Crystal record: InAl5Sb2As4 (Pmm2)

InAl5Sb2As4 was derived from InAl5P2As4 (Pmm2; itself made from AlAs by substitution) by replacing P by Sb.

PBEsol: plane-wave DFT (VASP), gave the structure
G0W0@PBE: many-body GW (VASP), at the PBEsol geometry
SevenNet-l3i5: machine-learned potential, relaxed for itself
SCAN: meta-GGA DFT (VASP), at the PBEsol geometry

Computing times, on virtual CPUs of a shared server
Method | k-points | One run
PBEsol (VASP) | 7×7×2 | not given
SCAN (VASP) | 7×7×2 | not given
PBE0@PBE (GPAW) | 4×4×1 | 2.6 min on 4 CPUs
G0W0@PBE (VASP) | 3×3×1 | not given
SevenNet-l3i5 | n/a | under 1 s on 1 CPU
One run is the wall time to compute the 12-atom cell from scratch, at fixed geometry with those k-points, plus any analysis of its bands, orbitals and charges, which differs between methods.

The G0W0@PBE gap is rough, as its k-mesh is coarse.

Orthorhombic, Pmm2 (No. 25), with a = 4.170 Å, b = 4.183 Å, c = 17.704 Å
Al 1a (0, 0, 0.9795), 1d (1/2, 1/2, 0.8250), 1a (0, 0, 0.6715), 1d (1/2, 1/2, 0.5172), 1a (0, 0, 0.3363)
Sb 1b (0, 1/2, 0.4266), 1b (0, 1/2, 0.0689)
As 1c (1/2, 0, 0.9019), 1b (0, 1/2, 0.7481), 1c (1/2, 0, 0.5944), 1c (1/2, 0, 0.2600)
In 1d (1/2, 1/2, 0.1705)

In has 2 As at 2.62 and 2 Sb at 2.75 Å.

Property | Method and value
Band gap (eV) | PBEsol gives 0.55, G0W0@PBE gives 1.26, SCAN gives 0.82
Formation energy (eV/atom) | PBEsol gives −0.268, SevenNet-l3i5 gives −0.334
Volume per atom (Å³) | PBEsol gives 25.74, SevenNet-l3i5 gives 26.78
Bulk modulus (GPa) | SevenNet-l3i5 gives 57
Harmonic-mean electron mass (m_e) | PBEsol gives 0.117, SCAN gives 0.164

In PBEsol the gap is nearly direct; the valence edge is mainly Sb p and In p; the conduction edge is mainly As s and Al s. The hybrid PBE0@PBE in the program GPAW disagrees on the band gap, giving 1.88 eV.

At 0 K, SevenNet-l3i5 finds no imaginary vibration in a supercell of 48 atoms.